Relaxed structures: MgZnSeTe

One point defect at a time was put into MgZnSeTe: Zn vacancy; Te vacancy; Se-on-Te antisite. The perfect cell has 28 atoms. Its lattice was held, and the atoms relaxed.

MgZnSeTe (R3m), relaxed in r2SCAN (VASP):
{"group": "R3m", "cell": {"a": 4.262, "c": 21.181}, "sites": [["Mg", "3a", 0, 0, 0.7431], ["Se", "3a", 0, 0, 0.622], ["Te", "3a", 0, 0, 0.1304], ["Zn", "3a", 0, 0, 0.2545]]}

A neutral Zn vacancy in MgZnSeTe (R3m), 28-atom cell, spin-polarized, relaxed in r2SCAN (VASP):
{"group": "R3", "cell": {"a": 11.276, "c": 21.181}, "sites": [["Mg", "3a", 0, 0, 0.5461], ["Mg", "9b", 0.0439, 0.2249, 0.2114], ["Mg", "9b", 0.142, 0.7185, 0.5466], ["Se", "3a", 0, 0, 0.6659], ["Se", "9b", 0.0397, 0.2356, 0.3315], ["Se", "9b", 0.131, 0.7172, 0.6646], ["Te", "3a", 0, 0, 0.14], ["Te", "9b", 0.051, 0.2399, 0.8225], ["Te", "9b", 0.1458, 0.7192, 0.1544], ["Zn", "9b", 0.0527, 0.2392, 0.6962], ["Zn", "9b", 0.1326, 0.7025, 0.0285]]}

A neutral Zn vacancy in MgZnSeTe (R3m), 28-atom cell, spin-polarized, relaxed in PBEsol (VASP):
{"group": "R3", "cell": {"a": 11.196, "c": 21.174}, "sites": [["Mg", "3a", 0, 0, 0.5462], ["Mg", "9b", 0.0425, 0.2221, 0.2116], ["Mg", "9b", 0.1417, 0.7194, 0.5476], ["Se", "3a", 0, 0, 0.6664], ["Se", "9b", 0.0397, 0.2354, 0.332], ["Se", "9b", 0.1347, 0.7162, 0.6662], ["Te", "3a", 0, 0, 0.1366], ["Te", "9b", 0.0515, 0.2397, 0.8215], ["Te", "9b", 0.146, 0.7205, 0.1536], ["Zn", "9b", 0.053, 0.2394, 0.6958], ["Zn", "9b", 0.1324, 0.7027, 0.0283]]}

A neutral Te vacancy in MgZnSeTe (R3m), 28-atom cell, relaxed in r2SCAN (VASP):
{"group": "R3", "cell": {"a": 11.276, "c": 21.181}, "sites": [["Mg", "3a", 0, 0, 0.5436], ["Mg", "9b", 0.0347, 0.1806, 0.2075], ["Mg", "9b", 0.1478, 0.727, 0.5401], ["Se", "3a", 0, 0, 0.666], ["Se", "9b", 0.0504, 0.2366, 0.3299], ["Se", "9b", 0.1436, 0.7143, 0.6633], ["Te", "9b", 0.0621, 0.2552, 0.8248], ["Te", "9b", 0.1479, 0.7327, 0.159], ["Zn", "3a", 0, 0, 0.0066], ["Zn", "9b", 0.0433, 0.2381, 0.7003], ["Zn", "9b", 0.1505, 0.7164, 0.0348]]}

A neutral Te vacancy in MgZnSeTe (R3m), 28-atom cell, relaxed in PBEsol (VASP):
{"group": "R3", "cell": {"a": 11.196, "c": 21.174}, "sites": [["Mg", "3a", 0, 0, 0.5442], ["Mg", "9b", 0.0342, 0.1792, 0.2079], ["Mg", "9b", 0.1481, 0.7287, 0.5403], ["Se", "3a", 0, 0, 0.6668], ["Se", "9b", 0.0506, 0.2372, 0.3302], ["Se", "9b", 0.1425, 0.7141, 0.6638], ["Te", "9b", 0.0636, 0.2564, 0.8243], ["Te", "9b", 0.1492, 0.7346, 0.1582], ["Zn", "3a", 0, 0, 0.0059], ["Zn", "9b", 0.0437, 0.2383, 0.7003], ["Zn", "9b", 0.1504, 0.7166, 0.0345]]}

A neutral Se-on-Te antisite in MgZnSeTe (R3m), 28-atom cell, relaxed in r2SCAN (VASP):
{"group": "R3", "cell": {"a": 11.276, "c": 21.181}, "sites": [["Mg", "3a", 0, 0, 0.5424], ["Mg", "9b", 0.0443, 0.2234, 0.2059], ["Mg", "9b", 0.1455, 0.7169, 0.5435], ["Se", "3a", 0, 0, 0.1555], ["Se", "3a", 0, 0, 0.6636], ["Se", "9b", 0.0471, 0.2361, 0.3284], ["Se", "9b", 0.1446, 0.714, 0.6653], ["Te", "9b", 0.0505, 0.2413, 0.8222], ["Te", "9b", 0.1424, 0.7167, 0.1561], ["Zn", "3a", 0, 0, 0.0369], ["Zn", "9b", 0.047, 0.2382, 0.6976], ["Zn", "9b", 0.1432, 0.7133, 0.0316]]}

A neutral Se-on-Te antisite in MgZnSeTe (R3m), 28-atom cell, relaxed in PBEsol (VASP):
{"group": "R3", "cell": {"a": 11.196, "c": 21.174}, "sites": [["Mg", "3a", 0, 0, 0.543], ["Mg", "9b", 0.0442, 0.2234, 0.2063], ["Mg", "9b", 0.1456, 0.7171, 0.5438], ["Se", "3a", 0, 0, 0.1545], ["Se", "3a", 0, 0, 0.6644], ["Se", "9b", 0.047, 0.2362, 0.3289], ["Se", "9b", 0.1444, 0.7138, 0.6658], ["Te", "9b", 0.0506, 0.2413, 0.8213], ["Te", "9b", 0.1426, 0.7167, 0.1553], ["Zn", "3a", 0, 0, 0.037], ["Zn", "9b", 0.0471, 0.2386, 0.6974], ["Zn", "9b", 0.1432, 0.7133, 0.0315]]}
